Computed properties of Al5InP4As2 (Cm)

Al5InP4As2 was derived from In3P2As (Cm; itself made from InP by substitution) by replacing 83.3% of the In by Al in an ordered pattern.

Method
The geometry is from PBE (GPAW, 550 eV cutoff) under symmetry constraints. Single-point runs followed with r2SCAN+D3(BJ) (VASP). Values from the machine-learned potential MACE-MPA-0 follow a separate relaxation.

Computing times, on virtual CPUs of a shared server
Method | k-points | One run
PBE (GPAW) | 6×4×6 | 5.5 min on 6 CPUs
r2SCAN+D3(BJ) (VASP) | 6×4×6 | not given
MACE-MPA-0 | n/a | under 1 s on 1 CPU
One run is the wall time to compute the 12-atom cell from scratch, at fixed geometry with those k-points, plus any analysis of its bands, orbitals and charges, which differs between methods.

The formation energy's elemental references include orthorhombic P.

Properties
Property | Method and value
Band gap (eV) | PBE gives 1.12, r2SCAN+D3(BJ) gives 1.42
Formation energy (eV/atom) | PBE gives −0.505, MACE-MPA-0 gives −0.497
Volume per atom (Å³) | PBE gives 22.60, MACE-MPA-0 gives 22.39
Bulk modulus (GPa) | MACE-MPA-0 gives 87
Harmonic-mean hole mass (m_e) | PBE gives 0.27

In PBE the gap is indirect; the valence edge is mainly As p.

Stability
At 0 K, MACE-MPA-0 finds no imaginary vibration in a supercell of 48 atoms. Its PBE energy of mixing from In3P2As and Al3P2As in the Cm structure is +19 meV/atom.

Structure
The crystal is monoclinic (Cm). Its primitive cell in POSCAR format:
Al5InP4As2
1.0
0 3.9946 0
-2.3024 0 6.5308
10.391 -1.9973 0.0107
P As Al In
4 2 5 1
Direct
0.1233 0.1091 0.2465
0.2991 0.6336 0.5982
0.7915 0.1251 0.583
0.4581 0.123 0.9163
0.6206 0.6362 0.2412
0.957 0.6237 0.9141
0.0002 0.0046 0.0004
0.4965 0.4894 0.993
0.6676 0.0079 0.3352
0.3342 0.0034 0.6683
0.8322 0.4972 0.6645
0.1697 0.4968 0.3394